Relaxed structures: TiPt3

In TiPt3, one Ti atom in 8 was replaced by Sc, Mo or W. All runs used one cell of 32 atoms, in which the atoms and the lattice relaxed.

Sc substituting for Ti in TiPt3 (Pm-3m), 1 in 8, relaxed in r2SCAN:
{"group": "Pm-3m", "cell": {"a": 7.856}, "sites": [["Pt", "12i", 0, 0.2531, 0.2531], ["Pt", "12j", 0.2507, 0.2507, 0.5], ["Sc", "1a", 0, 0, 0], ["Ti", "1b", 0.5, 0.5, 0.5], ["Ti", "3c", 0, 0.5, 0.5], ["Ti", "3d", 0, 0, 0.5]]}

Sc substituting for Ti in TiPt3 (Pm-3m), 1 in 8, relaxed in PBEsol:
{"group": "Pm-3m", "cell": {"a": 7.812}, "sites": [["Pt", "12i", 0, 0.253, 0.253], ["Pt", "12j", 0.2506, 0.2506, 0.5], ["Sc", "1a", 0, 0, 0], ["Ti", "1b", 0.5, 0.5, 0.5], ["Ti", "3c", 0, 0.5, 0.5], ["Ti", "3d", 0, 0, 0.5]]}

Sc substituting for Ti in TiPt3 (Pm-3m), 1 in 8, relaxed in HSE06:
{"group": "Pm-3m", "cell": {"a": 7.833}, "sites": [["Pt", "12i", 0, 0.2533, 0.2533], ["Pt", "12j", 0.2508, 0.2508, 0.5], ["Sc", "1a", 0, 0, 0], ["Ti", "1b", 0.5, 0.5, 0.5], ["Ti", "3c", 0, 0.5, 0.5], ["Ti", "3d", 0, 0, 0.5]]}

Sc substituting for Ti in TiPt3 (Pm-3m), 1 in 8, relaxed in HISS:
{"group": "Pm-3m", "cell": {"a": 7.809}, "sites": [["Pt", "12i", 0, 0.2534, 0.2534], ["Pt", "12j", 0.2508, 0.2508, 0.5], ["Sc", "1a", 0, 0, 0], ["Ti", "1b", 0.5, 0.5, 0.5], ["Ti", "3c", 0, 0.5, 0.5], ["Ti", "3d", 0, 0, 0.5]]}

Mo substituting for Ti in TiPt3 (Pm-3m), 1 in 8, spin-polarized, relaxed in r2SCAN:
{"group": "Pm-3m", "cell": {"a": 7.851}, "sites": [["Mo", "1a", 0, 0, 0], ["Pt", "12i", 0, 0.2513, 0.2513], ["Pt", "12j", 0.2504, 0.2504, 0.5], ["Ti", "1b", 0.5, 0.5, 0.5], ["Ti", "3c", 0, 0.5, 0.5], ["Ti", "3d", 0, 0, 0.5]]}

Mo substituting for Ti in TiPt3 (Pm-3m), 1 in 8, spin-polarized, relaxed in PBEsol:
{"group": "Pm-3m", "cell": {"a": 7.806}, "sites": [["Mo", "1a", 0, 0, 0], ["Pt", "12i", 0, 0.2501, 0.2501], ["Pt", "12j", 0.2502, 0.2502, 0.5], ["Ti", "1b", 0.5, 0.5, 0.5], ["Ti", "3c", 0, 0.5, 0.5], ["Ti", "3d", 0, 0, 0.5]]}

Mo substituting for Ti in TiPt3 (Pm-3m), 1 in 8, spin-polarized, relaxed in HSE06:
{"group": "Pm-3m", "cell": {"a": 7.828}, "sites": [["Mo", "1a", 0, 0, 0], ["Pt", "12i", 0, 0.2517, 0.2517], ["Pt", "12j", 0.2504, 0.2504, 0.5], ["Ti", "1b", 0.5, 0.5, 0.5], ["Ti", "3c", 0, 0.5, 0.5], ["Ti", "3d", 0, 0, 0.5]]}

Mo substituting for Ti in TiPt3 (Pm-3m), 1 in 8, spin-polarized, relaxed in HISS:
{"group": "Pm-3m", "cell": {"a": 7.806}, "sites": [["Mo", "1a", 0, 0, 0], ["Pt", "12i", 0, 0.2521, 0.2521], ["Pt", "12j", 0.2506, 0.2506, 0.5], ["Ti", "1b", 0.5, 0.5, 0.5], ["Ti", "3c", 0, 0.5, 0.5], ["Ti", "3d", 0, 0, 0.5]]}

W substituting for Ti in TiPt3 (Pm-3m), 1 in 8, relaxed in r2SCAN:
{"group": "Pm-3m", "cell": {"a": 7.849}, "sites": [["Pt", "12i", 0, 0.2492, 0.2492], ["Pt", "12j", 0.2501, 0.2501, 0.5], ["Ti", "1b", 0.5, 0.5, 0.5], ["Ti", "3c", 0, 0.5, 0.5], ["Ti", "3d", 0, 0, 0.5], ["W", "1a", 0, 0, 0]]}

W substituting for Ti in TiPt3 (Pm-3m), 1 in 8, relaxed in PBEsol:
{"group": "Pm-3m", "cell": {"a": 7.807}, "sites": [["Pt", "12i", 0, 0.2493, 0.2493], ["Pt", "12j", 0.2501, 0.2501, 0.5], ["Ti", "1b", 0.5, 0.5, 0.5], ["Ti", "3c", 0, 0.5, 0.5], ["Ti", "3d", 0, 0, 0.5], ["W", "1a", 0, 0, 0]]}

W substituting for Ti in TiPt3 (Pm-3m), 1 in 8, relaxed in HSE06:
{"group": "Pm-3m", "cell": {"a": 7.825}, "sites": [["Pt", "12i", 0, 0.2491, 0.2491], ["Pt", "12j", 0.2501, 0.2501, 0.5], ["Ti", "1b", 0.5, 0.5, 0.5], ["Ti", "3c", 0, 0.5, 0.5], ["Ti", "3d", 0, 0, 0.5], ["W", "1a", 0, 0, 0]]}

W substituting for Ti in TiPt3 (Pm-3m), 1 in 8, relaxed in HISS:
{"group": "Pm-3m", "cell": {"a": 7.801}, "sites": [["Pt", "12i", 0, 0.2492, 0.2492], ["Pt", "12j", 0.2502, 0.2502, 0.5], ["Ti", "1b", 0.5, 0.5, 0.5], ["Ti", "3c", 0, 0.5, 0.5], ["Ti", "3d", 0, 0, 0.5], ["W", "1a", 0, 0, 0]]}
